Relaxed structures: Ba2AgAuAs2

In Ba2AgAuAs2, every Ag atom was replaced by Li, In or Hg. Each began in the structure of Ba2AgAuAs2, and the atoms and the lattice relaxed within its symmetry.

Ba2AgAuAs2 (P-6m2), relaxed in LDA (GPAW):
{"group": "P-6m2", "cell": {"a": 4.504, "c": 8.885}, "sites": [["Ag", "1a", 0, 0, 0], ["As", "1b", 0, 0, 0.5], ["As", "1c", "1/3", "2/3", 0], ["Au", "1d", "1/3", "2/3", 0.5], ["Ba", "2i", "2/3", "1/3", 0.2502]]}

Ba2AgAuAs2 (P-6m2), relaxed in OFR2 (VASP):
{"group": "P-6m2", "cell": {"a": 4.554, "c": 8.934}, "sites": [["Ag", "1a", 0, 0, 0], ["As", "1b", 0, 0, 0.5], ["As", "1c", "1/3", "2/3", 0], ["Au", "1d", "1/3", "2/3", 0.5], ["Ba", "2i", "2/3", "1/3", 0.2507]]}

Ba2AgAuAs2 (P-6m2), relaxed in r2SCAN+SOC (our DFT code):
{"group": "P-6m2", "cell": {"a": 4.588, "c": 9.086}, "sites": [["Ag", "1a", 0, 0, 0], ["As", "1b", 0, 0, 0.5], ["As", "1c", "1/3", "2/3", 0], ["Au", "1d", "1/3", "2/3", 0.5], ["Ba", "2i", "2/3", "1/3", 0.2506]]}

Ba2AgAuAs2 (P-6m2), relaxed in HSE06 (our DFT code):
{"group": "P-6m2", "cell": {"a": 4.6, "c": 9.076}, "sites": [["Ag", "1a", 0, 0, 0], ["As", "1b", 0, 0, 0.5], ["As", "1c", "1/3", "2/3", 0], ["Au", "1d", "1/3", "2/3", 0.5], ["Ba", "2i", "2/3", "1/3", 0.2507]]}

Ba2AgAuAs2 (P-6m2), relaxed in vdW-DF-C09 (SIESTA):
{"group": "P-6m2", "cell": {"a": 4.601, "c": 8.805}, "sites": [["Ag", "1a", 0, 0, 0], ["As", "1b", 0, 0, 0.5], ["As", "1c", "1/3", "2/3", 0], ["Au", "1d", "1/3", "2/3", 0.5], ["Ba", "2i", "2/3", "1/3", 0.2507]]}

Ba2LiAuAs2 (P-6m2), relaxed in r2SCAN (our DFT code):
{"group": "P-6m2", "cell": {"a": 4.59, "c": 9.008}, "sites": [["As", "1b", 0, 0, 0.5], ["As", "1c", "1/3", "2/3", 0], ["Au", "1d", "1/3", "2/3", 0.5], ["Ba", "2i", "2/3", "1/3", 0.2492], ["Li", "1a", 0, 0, 0]]}

Ba2LiAuAs2 (P-6m2), relaxed in r2SCAN+SOC (our DFT code):
{"group": "P-6m2", "cell": {"a": 4.578, "c": 9.024}, "sites": [["As", "1b", 0, 0, 0.5], ["As", "1c", "1/3", "2/3", 0], ["Au", "1d", "1/3", "2/3", 0.5], ["Ba", "2i", "2/3", "1/3", 0.2491], ["Li", "1a", 0, 0, 0]]}

Ba2LiAuAs2 (P-6m2), relaxed in HSE06 (our DFT code):
{"group": "P-6m2", "cell": {"a": 4.582, "c": 8.996}, "sites": [["As", "1b", 0, 0, 0.5], ["As", "1c", "1/3", "2/3", 0], ["Au", "1d", "1/3", "2/3", 0.5], ["Ba", "2i", "2/3", "1/3", 0.2487], ["Li", "1a", 0, 0, 0]]}

Ba2InAuAs2 (P-6m2), unstable to distortion according to a learned potential, relaxed in PBEsol (our DFT code):
{"group": "P-6m2", "cell": {"a": 4.608, "c": 9.325}, "sites": [["As", "1b", 0, 0, 0.5], ["As", "1c", "1/3", "2/3", 0], ["Au", "1d", "1/3", "2/3", 0.5], ["Ba", "2i", "2/3", "1/3", 0.267], ["In", "1a", 0, 0, 0]]}

Ba2InAuAs2 (P-6m2), unstable to distortion according to a learned potential, relaxed in r2SCAN+SOC (our DFT code):
{"group": "P-6m2", "cell": {"a": 4.64, "c": 9.568}, "sites": [["As", "1b", 0, 0, 0.5], ["As", "1c", "1/3", "2/3", 0], ["Au", "1d", "1/3", "2/3", 0.5], ["Ba", "2i", "2/3", "1/3", 0.2677], ["In", "1a", 0, 0, 0]]}

Ba2InAuAs2 (P-6m2), unstable to distortion according to a learned potential, relaxed in HSE06 (our DFT code):
{"group": "P-6m2", "cell": {"a": 4.621, "c": 9.652}, "sites": [["As", "1b", 0, 0, 0.5], ["As", "1c", "1/3", "2/3", 0], ["Au", "1d", "1/3", "2/3", 0.5], ["Ba", "2i", "2/3", "1/3", 0.2695], ["In", "1a", 0, 0, 0]]}

Ba2HgAuAs2 (P-6m2), relaxed in PBEsol (our DFT code):
{"group": "P-6m2", "cell": {"a": 4.593, "c": 9.13}, "sites": [["As", "1b", 0, 0, 0.5], ["As", "1c", "1/3", "2/3", 0], ["Au", "1d", "1/3", "2/3", 0.5], ["Ba", "2i", "2/3", "1/3", 0.2623], ["Hg", "1a", 0, 0, 0]]}

Ba2HgAuAs2 (P-6m2), relaxed in LDA (GPAW):
{"group": "P-6m2", "cell": {"a": 4.549, "c": 9.103}, "sites": [["As", "1b", 0, 0, 0.5], ["As", "1c", "1/3", "2/3", 0], ["Au", "1d", "1/3", "2/3", 0.5], ["Ba", "2i", "2/3", "1/3", 0.2624], ["Hg", "1a", 0, 0, 0]]}

Ba2HgAuAs2 (P-6m2), relaxed in OFR2 (VASP):
{"group": "P-6m2", "cell": {"a": 4.635, "c": 9.024}, "sites": [["As", "1b", 0, 0, 0.5], ["As", "1c", "1/3", "2/3", 0], ["Au", "1d", "1/3", "2/3", 0.5], ["Ba", "2i", "2/3", "1/3", 0.2608], ["Hg", "1a", 0, 0, 0]]}

Ba2HgAuAs2 (P-6m2), relaxed in r2SCAN+SOC (our DFT code):
{"group": "P-6m2", "cell": {"a": 4.64, "c": 9.265}, "sites": [["As", "1b", 0, 0, 0.5], ["As", "1c", "1/3", "2/3", 0], ["Au", "1d", "1/3", "2/3", 0.5], ["Ba", "2i", "2/3", "1/3", 0.2613], ["Hg", "1a", 0, 0, 0]]}

Ba2HgAuAs2 (P-6m2), relaxed in HSE06 (our DFT code):
{"group": "P-6m2", "cell": {"a": 4.679, "c": 9.183}, "sites": [["As", "1b", 0, 0, 0.5], ["As", "1c", "1/3", "2/3", 0], ["Au", "1d", "1/3", "2/3", 0.5], ["Ba", "2i", "2/3", "1/3", 0.2617], ["Hg", "1a", 0, 0, 0]]}

Ba2HgAuAs2 (P-6m2), relaxed in vdW-DF-C09 (SIESTA) (doubtful: it relaxed to a cell whose proportions differ from the given one's by over 8%):
{"group": "P-6m2", "cell": {"a": 4.753, "c": 8.522}, "sites": [["As", "1b", 0, 0, 0.5], ["As", "1c", "1/3", "2/3", 0], ["Au", "1d", "1/3", "2/3", 0.5], ["Ba", "2i", "2/3", "1/3", 0.2595], ["Hg", "1a", 0, 0, 0]]}

Ba2InAuAs2 (P-6m2), held on the lattice of Ba2AgAuAs2, relaxed in r2SCAN (our DFT code):
{"group": "P-6m2", "cell": {"a": 4.598, "c": 9.072}, "sites": [["As", "1b", 0, 0, 0.5], ["As", "1c", "1/3", "2/3", 0], ["Au", "1d", "1/3", "2/3", 0.5], ["Ba", "2i", "2/3", "1/3", 0.2654], ["In", "1a", 0, 0, 0]]}

Ba2InAuAs2 (P-6m2), held on the lattice of Ba2AgAuAs2, relaxed in PBEsol (our DFT code):
{"group": "P-6m2", "cell": {"a": 4.541, "c": 8.936}, "sites": [["As", "1b", 0, 0, 0.5], ["As", "1c", "1/3", "2/3", 0], ["Au", "1d", "1/3", "2/3", 0.5], ["Ba", "2i", "2/3", "1/3", 0.2652], ["In", "1a", 0, 0, 0]]}

Ba2InAuAs2 (P-6m2), held on the lattice of Ba2AgAuAs2, relaxed in r2SCAN+SOC (our DFT code):
{"group": "P-6m2", "cell": {"a": 4.588, "c": 9.085}, "sites": [["As", "1b", 0, 0, 0.5], ["As", "1c", "1/3", "2/3", 0], ["Au", "1d", "1/3", "2/3", 0.5], ["Ba", "2i", "2/3", "1/3", 0.2655], ["In", "1a", 0, 0, 0]]}

Ba2InAuAs2 (P-6m2), held on the lattice of Ba2AgAuAs2, relaxed in HSE06 (our DFT code):
{"group": "P-6m2", "cell": {"a": 4.6, "c": 9.076}, "sites": [["As", "1b", 0, 0, 0.5], ["As", "1c", "1/3", "2/3", 0], ["Au", "1d", "1/3", "2/3", 0.5], ["Ba", "2i", "2/3", "1/3", 0.2671], ["In", "1a", 0, 0, 0]]}
